Relaxed structures: InGaAlN3

In InGaAlN3, one In atom in 6 was replaced by Zn, Cd or Hg. All runs used one cell of 36 atoms, in which the atoms and the lattice relaxed.

InGaAlN3 (Cc), relaxed in r2SCAN+D4:
{"group": "Cc", "cell": {"a": 9.811, "b": 5.648, "c": 5.253, "beta": 90.09}, "sites": [["Al", "4a", 0.3295, 0.3381, 0.9923], ["Ga", "4a", 0.1716, 0.1651, 0.492], ["In", "4a", 0.4991, 0.1767, 0.4878], ["N", "4a", 0.1843, 0.1567, 0.8632], ["N", "4a", 0.3191, 0.3552, 0.3517], ["N", "4a", 0.4964, 0.1967, 0.9009]]}

Zn substituting for In in InGaAlN3 (Cc), 1 in 6, relaxed in r2SCAN:
36
Lattice="0.0055 -5.6363 -5.2535 -4.8875 2.8191 -5.2494 4.9049 2.8228 -5.2636" pbc="T T T"
N 0.056 1.703 -12.613
N -1.781 -0.883 -12.402
N 1.786 -0.819 -12.349
In 0.023 1.82 -10.451
Ga -1.65 -0.937 -10.438
Al 1.673 -0.913 -10.446
N 0.05 3.928 -9.989
N 0.051 -1.692 -9.911
N 3.121 -1.928 -9.799
N -1.796 0.891 -9.789
N -3.124 -1.996 -9.734
N 1.793 0.831 -9.737
Al -3.189 -1.91 -7.84
Ga 3.195 -1.885 -7.845
Zn 0.023 -1.813 -7.847
Ga -1.648 0.905 -7.835
Al 1.66 0.891 -7.844
In 0.022 3.818 -7.82
N 0.044 -3.86 -7.399
N 0.044 1.722 -7.337
N -1.73 -0.919 -7.186
N 3.096 1.936 -7.17
N 1.721 -0.851 -7.132
N -3.112 2.002 -7.104
In 0.015 -3.783 -5.242
Ga -1.654 -0.939 -5.245
Al 1.655 -0.919 -5.247
Al -3.222 1.908 -5.216
Ga 3.223 1.893 -5.223
In 0.015 1.861 -5.149
N 0.04 -1.707 -4.701
N 1.78 0.815 -4.487
N -1.799 0.88 -4.539
In 0.01 -1.832 -2.558
Ga -1.665 0.947 -2.586
Al 1.667 0.93 -2.595

Zn substituting for In in InGaAlN3 (Cc), 1 in 6, relaxed in PBEsol:
36
Lattice="0.0058 -5.6325 -5.2568 -4.8841 2.8177 -5.2528 4.8991 2.8196 -5.2658" pbc="T T T"
N 0.052 1.706 -12.616
N -1.775 -0.883 -12.407
N 1.78 -0.824 -12.357
Al 1.669 -0.915 -10.451
In 0.021 1.82 -10.459
Ga -1.647 -0.936 -10.444
N 0.046 3.92 -9.989
N 0.046 -1.697 -9.905
N 3.123 -1.928 -9.803
N -1.791 0.891 -9.793
N -3.126 -1.989 -9.742
N 1.788 0.834 -9.745
Zn 0.021 -1.815 -7.853
Al -3.186 -1.906 -7.844
Ga 3.193 -1.884 -7.849
Ga -1.647 0.904 -7.84
Al 1.656 0.889 -7.848
In 0.02 3.814 -7.827
N 0.041 -3.846 -7.401
N 0.04 1.726 -7.337
N -1.717 -0.921 -7.192
N 3.097 1.934 -7.172
N 1.71 -0.859 -7.142
N -3.112 1.996 -7.111
Ga -1.651 -0.937 -5.251
Al 1.652 -0.92 -5.252
In 0.015 -3.781 -5.25
Al -3.22 1.906 -5.22
In 0.014 1.861 -5.156
Ga 3.22 1.891 -5.226
N 0.037 -1.711 -4.7
N 1.774 0.818 -4.492
N -1.792 0.879 -4.54
In 0.009 -1.831 -2.562
Ga -1.661 0.947 -2.587
Al 1.662 0.931 -2.596

Zn substituting for In in InGaAlN3 (Cc), 1 in 6, relaxed in r2SCAN+D4:
36
Lattice="0.0049 -5.6213 -5.2385 -4.8743 2.8108 -5.2341 4.8883 2.8133 -5.2458" pbc="T T T"
N 0.052 1.696 -12.575
N -1.779 -0.882 -12.364
N 1.778 -0.819 -12.31
Ga -1.647 -0.936 -10.406
Al 1.666 -0.913 -10.413
In 0.021 1.813 -10.418
N 0.047 3.915 -9.958
N 0.048 -1.69 -9.88
N 3.11 -1.925 -9.769
N -1.794 0.887 -9.759
N -3.117 -1.992 -9.706
N 1.786 0.826 -9.706
Al -3.181 -1.905 -7.817
Ga 3.183 -1.882 -7.821
Zn 0.021 -1.811 -7.823
Ga -1.646 0.902 -7.812
Al 1.652 0.887 -7.819
In 0.02 3.807 -7.795
N 0.042 -3.848 -7.379
N 0.041 1.717 -7.315
N -1.724 -0.918 -7.166
N 1.712 -0.851 -7.111
N 3.085 1.93 -7.147
N -3.104 1.995 -7.083
In 0.015 -3.773 -5.227
Ga -1.65 -0.936 -5.23
Al 1.649 -0.918 -5.23
Al -3.213 1.902 -5.201
Ga 3.212 1.886 -5.206
In 0.014 1.855 -5.133
N 0.038 -1.703 -4.687
N 1.773 0.811 -4.473
N -1.795 0.876 -4.526
Ga -1.661 0.944 -2.578
Al 1.661 0.927 -2.587
In 0.009 -1.827 -2.549

Cd substituting for In in InGaAlN3 (Cc), 1 in 6, spin-polarized, relaxed in r2SCAN:
36
Lattice="0.0027 -5.6697 -5.279 -4.9181 2.8294 -5.2707 4.9314 2.834 -5.2805" pbc="T T T"
N 0.048 1.712 -12.668
N -1.81 -0.889 -12.475
N 1.804 -0.821 -12.42
Ga -1.683 -0.941 -10.513
Al 1.691 -0.919 -10.521
In 0.018 1.827 -10.49
N 0.043 -1.725 -10.121
N 0.048 3.943 -10.019
N -3.138 -2.015 -9.773
N 3.121 -1.945 -9.838
N 1.79 0.816 -9.77
N -1.803 0.88 -9.822
Al -3.238 -1.921 -7.881
Ga 3.229 -1.896 -7.881
Cd 0.022 -1.829 -7.864
Ga -1.67 0.924 -7.872
Al 1.683 0.908 -7.877
In 0.019 3.832 -7.83
N 0.039 -4.034 -7.371
N 0.044 1.712 -7.389
N -1.874 -0.858 -7.162
N 3.115 1.942 -7.192
N 1.851 -0.791 -7.107
N -3.133 2.003 -7.125
In 0.01 -3.822 -5.224
Ga -1.69 -0.937 -5.234
Al 1.691 -0.915 -5.239
In 0.015 1.83 -5.204
Al -3.244 1.913 -5.229
Ga 3.243 1.899 -5.234
N 0.04 -1.712 -4.743
N 1.79 0.823 -4.493
N -1.811 0.889 -4.548
In 0.01 -1.835 -2.568
Ga -1.69 0.932 -2.598
Al 1.691 0.913 -2.605

Cd substituting for In in InGaAlN3 (Cc), 1 in 6, spin-polarized, relaxed in PBEsol:
36
Lattice="0.0042 -5.6626 -5.2799 -4.9106 2.8285 -5.273 4.927 2.8331 -5.2858" pbc="T T T"
N 0.049 1.718 -12.671
N -1.797 -0.883 -12.479
N 1.801 -0.821 -12.43
Ga -1.674 -0.937 -10.517
Al 1.689 -0.916 -10.526
In 0.021 1.829 -10.502
N 0.044 -1.723 -10.111
N 0.048 3.937 -10.022
N -3.134 -2.004 -9.78
N 3.126 -1.94 -9.842
N 1.789 0.824 -9.78
N -1.792 0.883 -9.826
Al -3.227 -1.913 -7.882
Ga 3.228 -1.891 -7.887
Cd 0.023 -1.83 -7.871
Ga -1.665 0.922 -7.874
Al 1.68 0.908 -7.882
In 0.02 3.83 -7.842
N 0.038 -4.012 -7.371
N 0.043 1.721 -7.387
N -1.852 -0.861 -7.166
N 3.117 1.942 -7.196
N 1.842 -0.795 -7.117
N -3.127 2 -7.132
In 0.011 -3.816 -5.233
Ga -1.683 -0.935 -5.24
Al 1.686 -0.916 -5.244
In 0.015 1.835 -5.208
Al -3.239 1.912 -5.233
Ga 3.241 1.898 -5.241
N 0.039 -1.715 -4.734
N 1.785 0.828 -4.499
N -1.801 0.889 -4.549
In 0.01 -1.834 -2.569
Ga -1.682 0.933 -2.598
Al 1.682 0.916 -2.605

Cd substituting for In in InGaAlN3 (Cc), 1 in 6, spin-polarized, relaxed in r2SCAN+D4:
36
Lattice="0.0023 -5.6524 -5.2593 -4.9054 2.8214 -5.2519 4.9198 2.827 -5.2623" pbc="T T T"
N 0.048 1.708 -12.625
N -1.805 -0.885 -12.43
N 1.8 -0.817 -12.375
Ga -1.68 -0.937 -10.473
Al 1.689 -0.914 -10.482
In 0.019 1.822 -10.454
N 0.043 -1.718 -10.085
N 0.048 3.933 -9.985
N 3.114 -1.938 -9.803
N -1.797 0.879 -9.788
N -3.129 -2.008 -9.738
N 1.786 0.816 -9.736
Al -3.23 -1.913 -7.851
Ga 3.222 -1.888 -7.852
Cd 0.022 -1.822 -7.828
Ga -1.666 0.922 -7.843
Al 1.68 0.906 -7.848
In 0.02 3.823 -7.803
N 0.044 1.709 -7.362
N 0.038 -4.021 -7.347
N 3.108 1.938 -7.167
N -1.868 -0.856 -7.138
N 1.847 -0.788 -7.084
N -3.124 1.998 -7.101
In 0.01 -3.812 -5.204
Ga -1.686 -0.934 -5.216
Al 1.686 -0.913 -5.221
In 0.016 1.824 -5.183
Al -3.236 1.907 -5.21
Ga 3.236 1.894 -5.216
N 0.04 -1.706 -4.727
N 1.787 0.822 -4.477
N -1.807 0.886 -4.533
In 0.01 -1.829 -2.558
Ga -1.686 0.929 -2.588
Al 1.686 0.911 -2.595

Hg substituting for In in InGaAlN3 (Cc), 1 in 6, spin-polarized, relaxed in r2SCAN:
36
Lattice="0.0034 -5.6915 -5.2653 -4.9359 2.8426 -5.2588 4.9413 2.8417 -5.2642" pbc="T T T"
N 0.042 1.715 -12.645
N -1.817 -0.896 -12.441
N 1.796 -0.827 -12.383
Ga -1.728 -0.922 -10.484
Al 1.73 -0.901 -10.49
In 0.015 1.836 -10.471
N 0.038 -1.725 -10.172
N 0.041 3.96 -10
N -3.15 -2.023 -9.75
N 3.126 -1.957 -9.812
N -1.809 0.891 -9.799
N 1.788 0.824 -9.743
Al -3.253 -1.921 -7.857
Ga 3.248 -1.905 -7.856
Ga -1.685 0.936 -7.842
Al 1.686 0.913 -7.849
In 0.012 3.841 -7.821
Hg 0.011 -1.859 -7.74
N 0.035 -4.083 -7.368
N 0.042 1.723 -7.361
N -1.904 -0.844 -7.153
N 3.116 1.944 -7.177
N 1.882 -0.784 -7.095
N -3.141 2.015 -7.112
In 0.011 -3.844 -5.208
Ga -1.698 -0.933 -5.218
Al 1.698 -0.918 -5.221
In 0.012 1.804 -5.177
Al -3.254 1.924 -5.223
Ga 3.248 1.905 -5.226
N 0.041 -1.717 -4.738
N 1.798 0.825 -4.481
N -1.826 0.894 -4.537
In 0.011 -1.841 -2.554
Ga -1.7 0.922 -2.585
Al 1.69 0.905 -2.59

Hg substituting for In in InGaAlN3 (Cc), 1 in 6, spin-polarized, relaxed in PBEsol:
36
Lattice="0.0018 -5.6702 -5.2912 -4.9164 2.8265 -5.2804 4.9297 2.8322 -5.2897" pbc="T T T"
N 0.048 1.71 -12.687
N -1.805 -0.891 -12.501
N 1.8 -0.828 -12.448
Ga -1.692 -0.941 -10.54
Al 1.696 -0.92 -10.545
In 0.017 1.824 -10.516
N 0.037 -1.737 -10.18
N 0.044 3.934 -10.032
N 3.126 -1.946 -9.856
N -3.142 -2.012 -9.796
N 1.785 0.816 -9.79
N -1.796 0.875 -9.839
Al -3.235 -1.923 -7.899
Ga 3.235 -1.899 -7.901
Hg 0.028 -1.831 -7.891
Ga -1.668 0.924 -7.888
Al 1.678 0.908 -7.894
In 0.018 3.828 -7.849
N 0.033 -4.052 -7.375
N 0.041 1.716 -7.399
N -1.878 -0.852 -7.166
N 3.116 1.938 -7.202
N 1.867 -0.788 -7.113
N -3.133 1.998 -7.14
In 0.008 -3.816 -5.234
Ga -1.686 -0.939 -5.236
Al 1.686 -0.92 -5.241
In 0.012 1.817 -5.222
Al -3.245 1.911 -5.239
Ga 3.242 1.898 -5.245
N 0.037 -1.715 -4.733
N -1.808 0.887 -4.554
N 1.785 0.827 -4.503
In 0.009 -1.837 -2.567
Ga -1.693 0.927 -2.604
Al 1.691 0.913 -2.611

Hg substituting for In in InGaAlN3 (Cc), 1 in 6, spin-polarized, relaxed in r2SCAN+D4:
36
Lattice="0.0036 -5.6755 -5.2492 -4.9215 2.8339 -5.2418 4.9273 2.8331 -5.2475" pbc="T T T"
N 0.042 1.709 -12.606
N -1.81 -0.894 -12.401
N 1.791 -0.826 -12.343
Al 1.724 -0.901 -10.456
Ga -1.721 -0.921 -10.449
In 0.016 1.83 -10.437
N 0.038 -1.722 -10.135
N 0.041 3.947 -9.969
N 3.118 -1.953 -9.782
N -1.803 0.887 -9.768
N -3.141 -2.018 -9.72
N 1.783 0.821 -9.713
Al -3.243 -1.917 -7.832
Ga 3.239 -1.901 -7.832
Ga -1.68 0.933 -7.818
Al 1.681 0.91 -7.824
In 0.012 3.83 -7.797
Hg 0.012 -1.854 -7.72
N 0.035 -4.072 -7.347
N 0.042 1.718 -7.337
N 3.107 1.939 -7.155
N -1.899 -0.842 -7.13
N 1.877 -0.782 -7.072
N -3.131 2.008 -7.09
In 0.011 -3.833 -5.192
Ga -1.693 -0.931 -5.202
Al 1.693 -0.916 -5.205
In 0.012 1.799 -5.16
Al -3.244 1.918 -5.207
Ga 3.239 1.898 -5.21
N 0.04 -1.712 -4.723
N 1.794 0.822 -4.467
N -1.821 0.891 -4.523
Ga -1.697 0.92 -2.577
Al 1.686 0.902 -2.581
In 0.011 -1.835 -2.546
